Relaxed structures: PbS

Films of PbS with (001) faces were cut to different thicknesses. Each has the bulk's composition, and bare surfaces. The in-plane lattice was held at the bulk's, and all atoms relaxed.

The (001) surface of PbS (Fm-3m), 12.1 Å film, relaxed in PBE:
8
Lattice="4.2489 0 0 0 4.2489 0 0 0 22.0451" pbc="T T F"
Pb 0 2.124 6.55
S 2.124 0 6.614
S 0 2.124 9.288
Pb 2.124 0 9.365
Pb 0 2.124 12.68
S 2.124 0 12.757
S 0 2.124 15.431
Pb 2.124 0 15.496

The (001) surface of PbS (Fm-3m), 15.1 Å film, relaxed in PBE:
10
Lattice="4.2489 0 0 0 4.2489 0 0 0 25.0602" pbc="T T F"
S 2.124 0 6.625
Pb 0 2.124 6.631
S 0 2.124 9.446
Pb 2.124 0 9.457
S 2.124 0 12.53
Pb 0 2.124 12.53
Pb 2.124 0 15.603
S 0 2.124 15.615
S 2.124 0 18.436
Pb 0 2.124 18.429

The (001) surface of PbS (Fm-3m), 18.1 Å film, relaxed in PBE:
12
Lattice="4.2489 0 0 0 4.2489 0 0 0 28.0752" pbc="T T F"
S 2.124 0 6.595
Pb 0 2.124 6.555
S 0 2.124 9.315
Pb 2.124 0 9.37
S 2.124 0 12.648
Pb 0 2.124 12.597
S 0 2.124 15.428
Pb 2.124 0 15.478
Pb 0 2.124 18.705
S 2.124 0 18.76
Pb 2.124 0 21.52
S 0 2.124 21.48
